Relaxed structures: YbIr2

One point defect at a time was put into YbIr2: Ir-on-Yb antisite; Yb-on-Ir antisite; N interstitial. The perfect cell has 24 atoms. Its lattice was held, and the atoms relaxed.

A neutral Ir-on-Yb antisite in YbIr2 (Fd-3m), 24-atom cell, relaxed in r2SCAN (VASP):
24
Lattice="0 0 -7.4719 0 -7.4719 0 -7.4719 0 0" pbc="T T T"
Ir -1.042 -1.04 -6.676
Ir -6.555 -6.555 -6.552
Ir -2.827 -2.826 -6.572
Ir -4.738 -4.736 -6.475
Yb -1.877 -5.617 -5.596
Yb -5.618 -1.875 -5.596
Ir -4.662 -6.555 -4.659
Ir -6.556 -4.658 -4.658
Ir -0.97 -2.763 -4.599
Ir -2.767 -0.968 -4.599
Yb -7.436 -7.435 -3.777
Yb -3.707 -3.706 -3.695
Ir -2.764 -6.614 -2.772
Ir -6.615 -2.763 -2.772
Ir -1.042 -4.535 -2.699
Ir -4.538 -1.04 -2.7
Ir -1.593 -1.599 -2.149
Yb -5.618 -5.617 -1.865
Ir -0.969 -6.614 -0.977
Ir -6.614 -0.968 -0.975
Ir -2.828 -4.641 -0.914
Ir -4.642 -2.826 -0.915
Yb -0.046 -3.706 -0.035
Yb -3.707 -0.045 -0.035

A neutral Ir-on-Yb antisite in YbIr2 (Fd-3m), 24-atom cell, relaxed in PBEsol (VASP):
24
Lattice="0 0 -7.4244 0 -7.4244 0 -7.4244 0 0" pbc="T T T"
Ir -1.027 -1.026 -6.629
Ir -6.513 -6.511 -6.511
Ir -2.803 -2.801 -6.534
Ir -4.699 -4.698 -6.444
Yb -1.865 -5.581 -5.561
Yb -5.582 -1.863 -5.56
Ir -4.632 -6.511 -4.629
Ir -6.512 -4.631 -4.63
Ir -0.963 -2.748 -4.573
Ir -2.749 -0.964 -4.572
Yb -7.396 -7.394 -3.746
Yb -3.689 -3.687 -3.677
Ir -2.75 -6.569 -2.754
Ir -6.57 -2.748 -2.755
Ir -1.026 -4.513 -2.692
Ir -4.514 -1.026 -2.691
Ir -1.617 -1.611 -2.102
Yb -5.582 -5.581 -1.853
Ir -0.964 -6.569 -0.968
Ir -6.57 -0.964 -0.969
Ir -2.801 -4.607 -0.917
Ir -4.609 -2.801 -0.915
Yb -0.041 -3.687 -0.029
Yb -3.689 -0.039 -0.03

A neutral Yb-on-Ir antisite in YbIr2 (Fd-3m), 24-atom cell, relaxed in r2SCAN (VASP):
{"group": "R-3m", "cell": {"a": 10.567, "c": 12.942}, "sites": [["Ir", "9d", 0, 0.5, 0.5], ["Ir", "18f", 0, 0.2455, 0], ["Ir", "18h", 0.0826, 0.1652, 0.6745], ["Yb", "3b", 0, 0, 0.5], ["Yb", "6c", 0, 0, 0.1204], ["Yb", "18h", 0.0098, 0.5049, 0.8766]]}

A neutral Yb-on-Ir antisite in YbIr2 (Fd-3m), 24-atom cell, relaxed in PBEsol (VASP):
{"group": "R-3m", "cell": {"a": 10.5, "c": 12.859}, "sites": [["Ir", "9d", 0, 0.5, 0.5], ["Ir", "18f", 0, 0.2459, 0], ["Ir", "18h", 0.0827, 0.1653, 0.6745], ["Yb", "3b", 0, 0, 0.5], ["Yb", "6c", 0, 0, 0.1205], ["Yb", "18h", 0.0091, 0.5046, 0.8765]]}

A neutral N interstitial in YbIr2 (Fd-3m), 24-atom cell, relaxed in r2SCAN (VASP):
{"group": "R3m", "cell": {"a": 10.567, "c": 12.942}, "sites": [["Ir", "3a", 0, 0, 0.3895], ["Ir", "9b", 0.0098, 0.5049, 0.3845], ["Ir", "9b", 0.0842, 0.1683, 0.5496], ["Ir", "9b", 0.1789, 0.0895, 0.2253], ["Ir", "18c", 0.0797, 0.4117, 0.5516], ["N", "3a", 0, 0, 0.1451], ["Yb", "3a", 0, 0, 0.7526], ["Yb", "3a", 0, 0, 0.9772], ["Yb", "9b", 0.0009, 0.5005, 0.0121], ["Yb", "9b", 0.0106, 0.5053, 0.7621]]}

A neutral N interstitial in YbIr2 (Fd-3m), 24-atom cell, relaxed in PBEsol (VASP):
{"group": "R3m", "cell": {"a": 10.5, "c": 12.859}, "sites": [["Ir", "3a", 0, 0, 0.3888], ["Ir", "9b", 0.0094, 0.5047, 0.3846], ["Ir", "9b", 0.084, 0.1679, 0.5498], ["Ir", "9b", 0.1787, 0.0894, 0.2255], ["Ir", "18c", 0.0799, 0.4119, 0.5517], ["N", "3a", 0, 0, 0.1443], ["Yb", "3a", 0, 0, 0.7528], ["Yb", "3a", 0, 0, 0.9766], ["Yb", "9b", 0.0005, 0.5003, 0.0121], ["Yb", "9b", 0.0101, 0.5051, 0.7623]]}
